Relaxed structures: CoZnOS

Films of CoZnOS with (11-20) faces were cut to different thicknesses. Each has the bulk's composition, and bare surfaces. Indices refer to the conventional cell of the ordered crystal (P3m1). The in-plane lattice was held at the bulk's, and all atoms relaxed.

CoZnOS (P3m1), spin-polarized, relaxed in PBEsol (Quantum ESPRESSO):
{"group": "P3m1", "cell": {"a": 3.437, "c": 5.683}, "sites": [["Co", "1b", "1/3", "2/3", 0.4691], ["O", "1a", 0, 0, 0.3868], ["S", "1b", "1/3", "2/3", 0.8605], ["Zn", "1a", 0, 0, 0.0443]]}

The (11-20) surface of CoZnOS (P3m1), 3.4 Å film, spin-polarized, relaxed in PBEsol (Quantum ESPRESSO):
8
Lattice="5.6821 0 0 0 5.9529 0 0 0 14.7193" pbc="T T F"
S 0.764 3.157 5.942
Co 2.72 3.234 6.937
O 3.664 4.774 7.184
Zn 5.577 4.71 7.288
Zn 5.577 1.734 7.431
O 3.664 1.797 7.535
Co 2.72 0.257 7.782
S 0.764 0.18 8.777

The (11-20) surface of CoZnOS (P3m1), 5.2 Å film, spin-polarized, relaxed in PBEsol (Quantum ESPRESSO):
12
Lattice="5.6821 0 0 0 5.9529 0 0 0 16.4386" pbc="T T F"
S 0.805 2.82 6.154
Zn 5.455 4.691 6.657
O 3.589 4.944 6.691
Co 2.758 3.338 7.085
S 0.785 0.036 8.219
O 3.564 1.986 8.219
Zn 5.586 2.134 8.219
Co 3.024 5.929 8.219
Co 2.758 3.338 9.354
O 3.589 4.944 9.748
Zn 5.455 4.691 9.781
S 0.805 2.82 10.285

The (11-20) surface of CoZnOS (P3m1), 6.9 Å film, spin-polarized, relaxed in PBEsol (Quantum ESPRESSO):
16
Lattice="5.6821 0 0 0 5.9529 0 0 0 18.1578" pbc="T T F"
S 0.884 2.882 6.021
Zn 5.441 4.619 6.754
O 3.603 4.896 7.029
Co 2.683 3.349 7.289
Zn 5.556 2.063 7.915
O 3.588 1.939 8.178
S 0.736 0.006 8.274
Co 2.957 0.088 8.444
Co 2.957 3.064 9.714
S 0.736 2.983 9.884
O 3.588 4.916 9.98
Zn 5.556 5.04 10.243
Co 2.683 0.373 10.868
O 3.603 1.92 11.128
Zn 5.441 1.642 11.404
S 0.884 5.858 12.136
